Relaxed structures: VB2F8

In VB2F8, every V atom was replaced by Nb or Ta. Each began in the structure of VB2F8, and the atoms and the lattice relaxed within its symmetry.

VB2F8 (C2/m), spin-polarized, relaxed in HSE06+D3(BJ):
{"group": "C2/m", "cell": {"a": 9.654, "b": 6.189, "c": 4.771, "beta": 100.99}, "sites": [["B", "4i", 0.1958, 0, 0.6644], ["F", "4i", 0.1588, 0, 0.363], ["F", "4i", 0.1639, 0.5, 0.2492], ["F", "8j", 0.1284, 0.1791, 0.7704], ["V", "2a", 0, 0, 0]]}

TaB2F8 (C2/m), relaxed in r2SCAN+D3(BJ):
{"group": "C2/m", "cell": {"a": 11.898, "b": 4.9, "c": 5.228, "beta": 99.4}, "sites": [["B", "4i", 0.1511, 0, 0.6282], ["F", "4i", 0.1162, 0, 0.35], ["F", "4i", 0.2353, 0.5, 0.315], ["F", "8j", 0.098, 0.2241, 0.7319], ["Ta", "2a", 0, 0, 0]]}

TaB2F8 (C2/m), relaxed in rVV10:
{"group": "C2/m", "cell": {"a": 12.086, "b": 4.817, "c": 5.327, "beta": 100.59}, "sites": [["B", "4i", 0.1506, 0, 0.6358], ["F", "4i", 0.1158, 0, 0.3591], ["F", "4i", 0.2361, 0.5, 0.3008], ["F", "8j", 0.0967, 0.2304, 0.7385], ["Ta", "2a", 0, 0, 0]]}

TaB2F8 (C2/m), relaxed in HSE06+D3(BJ):
{"group": "C2/m", "cell": {"a": 12.091, "b": 4.931, "c": 5.252, "beta": 101.45}, "sites": [["B", "4i", 0.1499, 0, 0.6434], ["F", "4i", 0.113, 0, 0.3662], ["F", "4i", 0.2377, 0.5, 0.295], ["F", "8j", 0.0987, 0.2222, 0.746], ["Ta", "2a", 0, 0, 0]]}

TaB2F8 (C2/m), held on the lattice of VB2F8, relaxed in r2SCAN+D3(BJ):
{"group": "C2/m", "cell": {"a": 9.464, "b": 5.868, "c": 4.796, "beta": 101.8}, "sites": [["B", "4i", 0.213, 0, 0.6597], ["F", "4i", 0.1437, 0.5, 0.2612], ["F", "4i", 0.1732, 0, 0.3514], ["F", "8j", 0.1434, 0.1877, 0.7596], ["Ta", "2a", 0, 0, 0]]}

TaB2F8 (C2/m), held on the lattice of VB2F8, relaxed in rVV10:
{"group": "C2/m", "cell": {"a": 9.524, "b": 5.956, "c": 4.825, "beta": 102.0}, "sites": [["B", "4i", 0.2176, 0, 0.6628], ["F", "4i", 0.1384, 0.5, 0.2559], ["F", "4i", 0.1783, 0, 0.3516], ["F", "8j", 0.1468, 0.1869, 0.764], ["Ta", "2a", 0, 0, 0]]}

TaB2F8 (C2/m), held on the lattice of VB2F8, relaxed in HSE06+D3(BJ):
{"group": "C2/m", "cell": {"a": 9.641, "b": 6.194, "c": 4.77, "beta": 101.0}, "sites": [["B", "4i", 0.2127, 0, 0.6559], ["F", "4i", 0.1475, 0.5, 0.2705], ["F", "4i", 0.1728, 0, 0.3468], ["F", "8j", 0.1453, 0.1768, 0.7607], ["Ta", "2a", 0, 0, 0]]}
